Ba2FeSnO6 (Cmmm)

This crystal was modelled from Sr2FeSnO6 (P4/mmm) by replacing Sr by Ba, then relaxing it anew from a structure of space group Cmmm.

Method
We optimised the atoms and lattice with plane-wave PBEsol in VASP, keeping the symmetry.

Computing times, on virtual CPUs of a shared server
Method | k-points | One run
PBEsol (VASP) | 5×5×9 | 6 min on 16 CPUs
One run is the wall time to compute the 20-atom cell from scratch, at fixed geometry with those k-points, plus any analysis of its bands, orbitals and charges, which differs between methods.

The density of states is a broadened average over interpolated bands, and can be 20% or more from the value at the Fermi level itself. PBEsol often misses the gap of magnetic compounds like this one. Bulk Ba2FeSnO6 (Cmmm) was computed with parallel spins. At its relaxed geometry under PBEsol, one antiparallel start ends about 65 meV per magnetic atom higher, and no other order was tried.

Properties
Formation energy (eV/atom): PBEsol gives −2.133
Spin moment per atom (μB): PBEsol gives 0.37
Volume per atom (Å³): PBEsol gives 13.16
Density of states within 0.4 eV of E_F (states/eV per atom): PBEsol gives 0.12

It has no band gap in PBEsol, and the states at the Fermi level are mainly Fe d and O p.

Stability
The machine-learned potential PET-OMat-S relaxes the crystal into a higher symmetry, or very nearly so.

Structure
The crystal is orthorhombic (Cmmm). Its primitive cell in extended XYZ format, in Å:
20
Lattice="4.0772 -7.9795 0 4.0772 7.9795 0 0 0 4.0446" pbc="T T T"
O 4.077 6.091 0
O 4.077 -1.863 0
O 4.077 -6.091 0
O 4.077 1.863 0
O 2.039 -3.99 0
O 2.039 3.99 0
O 4.077 -3.98 2.022
O 4.077 3.98 2.022
O 6.252 0 0
O 1.902 0 0
O 0 0 2.022
O 4.077 0 2.022
Fe 0 0 0
Fe 4.077 0 0
Ba 6.134 -1.881 2.022
Ba 2.02 -1.881 2.022
Ba 6.134 1.881 2.022
Ba 2.02 1.881 2.022
Sn 4.077 -3.981 0
Sn 4.077 3.981 0